Computed properties of TiSnSi2O8 (P3)

TiSnSi2O8 was derived from GeSi3O8 (P3; itself made from SiO2 by substitution) by replacing 33.3% of the Si by Sn in an ordered pattern, then replacing Ge by Ti.

How was it computed?
We optimised the atoms and lattice with plane-wave PBE in VASP, keeping the symmetry. We then ran r2SCAN (VASP) on the result. For comparison we relaxed it with the machine-learned potential SevenNet-0.

Computing times, on virtual CPUs of a shared server
Method | k-points | One run
PBE (VASP) | 6×6×3 | 3.8 min on 2 CPUs
r2SCAN (VASP) | 6×6×3 | 12 min on 2 CPUs
SevenNet-0 | n/a | under 1 s on 1 CPU
One run is the wall time to compute the 12-atom cell from scratch, at fixed geometry with those k-points, plus any analysis of its bands, orbitals and charges, which differs between methods.

Where are the atoms?
The crystal is trigonal (P3). Its primitive cell in extended XYZ format, in Å:
12
Lattice="2.6692 0 4.6231 -5.3383 0 0 0 -9.4917 0" pbc="T T T"
O -1.864 -0.044 0.075
O -1.335 -4.725 2.311
O -4.003 -4.725 2.312
O -1.802 -0.044 2.971
O -2.67 -4.725 0
O 0 -6.866 3.082
O -2.669 -2.569 1.541
O -4.341 -0.044 1.577
Sn 0 -8.788 3.082
Si 0 -5.245 3.082
Si -2.669 -4.195 1.541
Ti -2.669 -0.743 1.541

Ti has 4 O at 1.81 to 1.83 Å; Si has 4 O at 1.62 to 1.63 Å; Sn has 4 O at 1.92 to 1.95 Å.

What does the calculation predict?
Property | PBE | SevenNet-0 | r2SCAN
Band gap (eV) | 3.44 | n/a | 4.01
Formation energy (eV/atom) | −2.458 | −2.501 | n/a
Volume per atom (Å³) | 19.52 | 19.55 | n/a
Harmonic-mean electron mass (m_e) | 3.008 | n/a | 2.977
Harmonic-mean hole mass (m_e) | 1.59 | n/a | 1.57

In PBE the gap is direct; the valence edge is mainly O p.

What is known of its stability?
At 0 K, SevenNet-0 finds it unstable, with imaginary vibration at the zone centre (down to 31i cm⁻¹).